Relaxed structures: In3P2As

In In3P2As, every In atom was replaced by Al or Ga. Each began in the structure of In3P2As, and the atoms and the lattice relaxed within its symmetry.

In3P2As (P3m1), relaxed in PBE+D3(BJ) (GPAW):
{"group": "P3m1", "cell": {"a": 4.209, "c": 10.314}, "sites": [["As", "1a", 0, 0, 0.4179], ["In", "1a", 0, 0, 0.6731], ["In", "1b", "1/3", "2/3", 0.0001], ["In", "1c", "2/3", "1/3", 0.3266], ["P", "1b", "1/3", "2/3", 0.7526], ["P", "1c", "2/3", "1/3", 0.0797]]}

In3P2As (P3m1), relaxed in r2SCAN+rVV10 (VASP):
{"group": "P3m1", "cell": {"a": 4.207, "c": 10.31}, "sites": [["As", "1a", 0, 0, 0.4177], ["In", "1a", 0, 0, 0.6726], ["In", "1b", "1/3", "2/3", 0.0001], ["In", "1c", "2/3", "1/3", 0.3271], ["P", "1b", "1/3", "2/3", 0.7525], ["P", "1c", "2/3", "1/3", 0.08]]}

Al3P2As (P3m1), relaxed in PBE+D3(BJ) (GPAW):
{"group": "P3m1", "cell": {"a": 3.908, "c": 9.575}, "sites": [["Al", "1a", 0, 0, 0.6736], ["Al", "1b", "1/3", "2/3", 0], ["Al", "1c", "2/3", "1/3", 0.3263], ["As", "1a", 0, 0, 0.4177], ["P", "1b", "1/3", "2/3", 0.7529], ["P", "1c", "2/3", "1/3", 0.0795]]}

Al3P2As (P3m1), relaxed in r2SCAN+rVV10 (VASP):
{"group": "P3m1", "cell": {"a": 3.91, "c": 9.579}, "sites": [["Al", "1a", 0, 0, 0.6729], ["Al", "1b", "1/3", "2/3", 0], ["Al", "1c", "2/3", "1/3", 0.3269], ["As", "1a", 0, 0, 0.4174], ["P", "1b", "1/3", "2/3", 0.7527], ["P", "1c", "2/3", "1/3", 0.08]]}

Ga3P2As (P3m1), relaxed in PBE+D3(BJ) (GPAW):
{"group": "P3m1", "cell": {"a": 3.93, "c": 9.627}, "sites": [["As", "1a", 0, 0, 0.4173], ["Ga", "1a", 0, 0, 0.6731], ["Ga", "1b", "1/3", "2/3", 0.0001], ["Ga", "1c", "2/3", "1/3", 0.3267], ["P", "1b", "1/3", "2/3", 0.7528], ["P", "1c", "2/3", "1/3", 0.08]]}

Ga3P2As (P3m1), relaxed in r2SCAN+rVV10 (VASP):
{"group": "P3m1", "cell": {"a": 3.894, "c": 9.541}, "sites": [["As", "1a", 0, 0, 0.4172], ["Ga", "1a", 0, 0, 0.6731], ["Ga", "1b", "1/3", "2/3", 0.9999], ["Ga", "1c", "2/3", "1/3", 0.3268], ["P", "1b", "1/3", "2/3", 0.7528], ["P", "1c", "2/3", "1/3", 0.0802]]}

Ga3P2As (P3m1), held on the lattice of In3P2As, relaxed in PBE+D3(BJ) (GPAW):
{"group": "P3m1", "cell": {"a": 4.209, "c": 10.314}, "sites": [["As", "1a", 0, 0, 0.4157], ["Ga", "1a", 0, 0, 0.6732], ["Ga", "1b", "1/3", "2/3", 0.9999], ["Ga", "1c", "2/3", "1/3", 0.3265], ["P", "1b", "1/3", "2/3", 0.7539], ["P", "1c", "2/3", "1/3", 0.0807]]}

Ga3P2As (P3m1), held on the lattice of In3P2As, relaxed in r2SCAN+rVV10 (VASP):
{"group": "P3m1", "cell": {"a": 4.208, "c": 10.31}, "sites": [["As", "1a", 0, 0, 0.4152], ["Ga", "1a", 0, 0, 0.6731], ["Ga", "1b", "1/3", "2/3", 0.0002], ["Ga", "1c", "2/3", "1/3", 0.3266], ["P", "1b", "1/3", "2/3", 0.7539], ["P", "1c", "2/3", "1/3", 0.081]]}
